Ti3Rh6SnGe2 (Immm)

This crystal was modelled from TiRh2Sn (I4/mmm) by replacing 66.7% of the Sn by Ge in an ordered pattern.

How was it computed?
r2SCAN: meta-GGA DFT, gave the structure
HSE12: hybrid DFT, relaxed for itself
PBEsol: plane-wave DFT, relaxed for itself
PET-OMAD-S: machine-learned potential, relaxed for itself

Computing times, on virtual CPUs of a shared AMD EPYC server
Method | k-points | One run
r2SCAN | 8×8×8 | 2.3 min on 1 CPU
PBEsol | 8×8×8 | 90 s on 1 CPU
HSE12 | 8×8×8 | 72 s on 16 CPUs
PET-OMAD-S | n/a | under 1 s on 1 CPU
One run is the wall time to compute the 12-atom cell from scratch, at fixed geometry with those k-points, plus any analysis of its bands, orbitals and charges, which differs between methods.

HSE12 tends to make a metal's bands too wide and its moments too large, so a GGA is often nearer to measurement. HSE12 is a refit of the screened hybrid HSE06, with more exact exchange. The density of states is a broadened average over interpolated bands, and can be 20% or more from the value at the Fermi level itself.

Where are the atoms?
The crystal is orthorhombic, Immm (No. 71), with a = 4.010 Å, b = 7.217 Å, c = 12.075 Å. Its sites are Ti 4i (0, 0, 0.3300), 2a (0, 0, 0); Rh 8l (0, 0.242, 0.1687), 4h (1/2, 0.234, 0); Ge 4j (1/2, 0, 0.1684); Sn 2d (0, 1/2, 0).

What does the calculation predict?
Property | r2SCAN | HSE12 | PBEsol | PET-OMAD-S
Formation energy (eV/atom) | −0.815 | n/a | −0.801 | −0.788
Volume per atom (Å³) | 14.56 | 14.30 | 14.33 | 14.31
Bulk modulus (GPa) | 213 | n/a | 218 | 197
Density of states within 0.4 eV of E_F (states/eV per atom) | 0.49 | 0.16 | 0.53 | n/a
Shear modulus (GPa) | 76 | n/a | 75 | 77
Debye temperature from elasticity (K) | 382 | n/a | 378 | 384

It has no band gap in r2SCAN, and the states at the Fermi level are mainly Rh d and Ti d. It has none in HSE12 either.

What is known of its stability?
At 0 K, PBEsol finds no imaginary vibration at the zone centre. Its r2SCAN energy of mixing from TiRh2Sn and TiRh2Ge in the I4/mmm structure is +5 meV/atom.